Crystal record: Co3Pt4Sn4 (P3m1)

Co3Pt4Sn4 was derived from Co3Ni4Ge4 (P3m1; itself made from Ni7Ge4 by substitution) by replacing Ge by Sn, then replacing Ni by Pt.

PBEsol: plane-wave DFT, gave the structure
SevenNet-0: machine-learned potential, relaxed for itself

Computing times, on virtual CPUs of a shared Intel Xeon (Granite Rapids) server
Method | k-points | One run
PBEsol | 9×9×3 | 98 s on 8 CPUs
SevenNet-0 | n/a | under 1 s on 1 CPU
One run is the wall time to compute the 11-atom cell from scratch, at fixed geometry with those k-points, plus any analysis of its bands, orbitals and charges, which differs between methods.

The density of states is a broadened average over interpolated bands, and can be 20% or more from the value at the Fermi level itself. Bulk Co3Pt4Sn4 was computed with parallel spins. At its relaxed geometry under PBEsol, the lower of two antiparallel starts ends within 15 meV per magnetic atom, so the true order is left open.

The crystal is trigonal, P3m1 (No. 156), with a = 4.333 Å, c = 10.820 Å. Its sites are Co 1a (0, 0, 0.8704), 1c (2/3, 1/3, 0.5057), 1b (1/3, 2/3, 0.2435); Pt 1a (0, 0, 0.3691), 1a (0, 0, 0.1121), 1a (0, 0, 0.6219), 1b (1/3, 2/3, 0.7466); Sn 1c (2/3, 1/3, 0.2450), 1c (2/3, 1/3, 0.7927), 1b (1/3, 2/3, 0.0034), 1b (1/3, 2/3, 0.4897).

Formation energy (eV/atom): PBEsol gives −0.181, SevenNet-0 gives −0.203
Spin moment per atom (μB): PBEsol gives 0.05
Volume per atom (Å³): PBEsol gives 16.00, SevenNet-0 gives 16.77
Bulk modulus (GPa): SevenNet-0 gives 142
Density of states within 0.4 eV of E_F (states/eV per atom): PBEsol gives 0.81

It has no band gap in PBEsol, and the states at the Fermi level are mainly Co d.

At 0 K, SevenNet-0 finds it unstable, with imaginary vibration in a supercell of 44 atoms (down to 30i cm⁻¹).